Orthorhombic ZrNbHg6 from first principles

ZrNbHg6 was derived from ZrNbZn6 (P4/mmm) by rearranging the Zr and Nb atoms into a pattern of space group Amm2, then replacing Zn by Hg.

We optimised the atoms and lattice with plane-wave r2SCAN in our DFT code, keeping the symmetry. We then ran the hybrid HSE06 (our DFT code) on the result. For comparison we relaxed it with PBEsol (our DFT code).

Computing times, on virtual CPUs of a shared AMD EPYC server
Method | k-points | One run
r2SCAN (our DFT code) | 5×4×5 | 4.4 min on 6 CPUs
r2SCAN (VASP) | 5×4×5 | not given
PBEsol (our DFT code) | 5×4×5 | 3.6 min on 2 CPUs
r2SCAN+SOC (our DFT code) | 5×4×5 | 4.7 min on 12 CPUs
HSE06 (our DFT code) | 5×4×5 | 7.7 min on 16 CPUs
One run is the wall time to compute the 24-atom cell from scratch, at fixed geometry with those k-points, plus any analysis of its bands, orbitals and charges, which differs between methods.

HSE06 tends to make a metal's bands too wide and its moments too large, so a GGA is often nearer to measurement. The density of states is a broadened average over interpolated bands, and can be 20% or more from the value at the Fermi level itself.

Method | Formation energy (eV/atom) | Volume per atom (Å³) | Density of states within 0.4 eV of E_F (states/eV per atom)
r2SCAN | 0.058 | 20.70 | 0.62
HSE06 | n/a | n/a | 0.52
PBEsol | −0.039 | 20.06 | 0.64

It has no band gap in r2SCAN, and the states at the Fermi level are mainly Zr d and Nb d. It has none in HSE06 either.

At 0 K, the machine-learned potential PET-MAD-S 1.6 finds no imaginary vibration in a supercell of 48 atoms. In r2SCAN it is unstable against its elements.

data_ZrNbHg6
_symmetry_space_group_name_H-M 'Amm2'
_symmetry_Int_Tables_number 38
_cell_length_a 8.654
_cell_length_b 6.19
_cell_length_c 18.549
_cell_angle_alpha 90
_cell_angle_beta 90
_cell_angle_gamma 90
loop_
_atom_site_label
_atom_site_fract_x
_atom_site_fract_y
_atom_site_fract_z
Hg1 0 0 0.5014
Hg2 0 0 0.8318
Hg3 0 0 0.1667
Hg4 0.5 0 0.5002
Hg5 0.5 0 0.8315
Hg6 0.5 0 0.1685
Hg7 0.254 0.2482 0.4159
Hg8 0.2526 0.2518 0.2493
Hg9 0.2485 0.2535 0.0848
Zr1 0 0 0.9977
Zr2 0 0 0.3332
Nb1 0 0 0.6695
Zr3 0.5 0 0.003
Nb2 0.5 0 0.3325
Nb3 0.5 0 0.6642